Monoclinic HfPtS2Se2 from first principles

The starting structure is that of HfSe2 (P-3m1), with half of the Hf replaced by Pt and half of the Se replaced by S in one ordered arrangement.

The geometry is from PBE+D3(BJ) (VASP, 450 eV cutoff) under symmetry constraints. Single-point runs followed with the hybrid B3LYP (our DFT code). Values from LDA+SOC (our DFT code) follow a separate relaxation.

Computing times, on virtual CPUs of a shared Intel Xeon (Granite Rapids) server
Method | k-points | One run
PBE+D3(BJ) (VASP) | 4×6×4 | not given
LDA+SOC (our DFT code) | 4×6×4 | 2.7 min on 1 CPU
r2SCAN+D3(BJ)-ATM (our DFT code) | 4×6×4 | 34 s on 1 CPU
B3LYP (our DFT code) | 2×4×2 | 1.8 min on 1 CPU
One run is the wall time to compute the 6-atom cell from scratch, at fixed geometry with those k-points, plus any analysis of its bands, orbitals and charges, which differs between methods.

A machine-learned potential finds that this structure, once disturbed, distorts and gains at least 10 meV per atom. The B3LYP k-mesh misses a band edge, which was reached by a step of 0.51 eV along the PBE+D3(BJ) bands. The formation energy's elemental references include the S8 molecule.

Monoclinic, P2/m (No. 10), with a = 5.889 Å, b = 3.664 Å, c = 5.973 Å, β = 95.6°
S 2m (0.245, 0, 0.695)
Se 2n (0.265, 1/2, 0.166)
Hf 1f (0, 1/2, 1/2)
Pt 1a (0, 0, 0)

Hf has 4 S at 2.54 and 2 Se at 2.65 Å; Pt has 2 S at 2.43 and 4 Se at 2.54 Å.

Property | Method and value
Band gap (eV) | PBE+D3(BJ) gives 0.45, B3LYP gives 1.47
Formation energy (eV/atom) | PBE+D3(BJ) gives −0.890
Volume per atom (Å³) | PBE+D3(BJ) gives 21.38, LDA+SOC gives 20.76
Harmonic-mean hole mass (m_e) | PBE+D3(BJ) gives 0.51
Highest TO phonon at Γ (cm⁻¹) | PBE+D3(BJ) gives 320

In PBE+D3(BJ) the gap is indirect; the valence edge is mainly Se p and S p; the conduction edge is mainly Pt d and Se p.

At 0 K, PBE+D3(BJ) finds it unstable, with imaginary vibration at the zone centre (down to 90i cm⁻¹).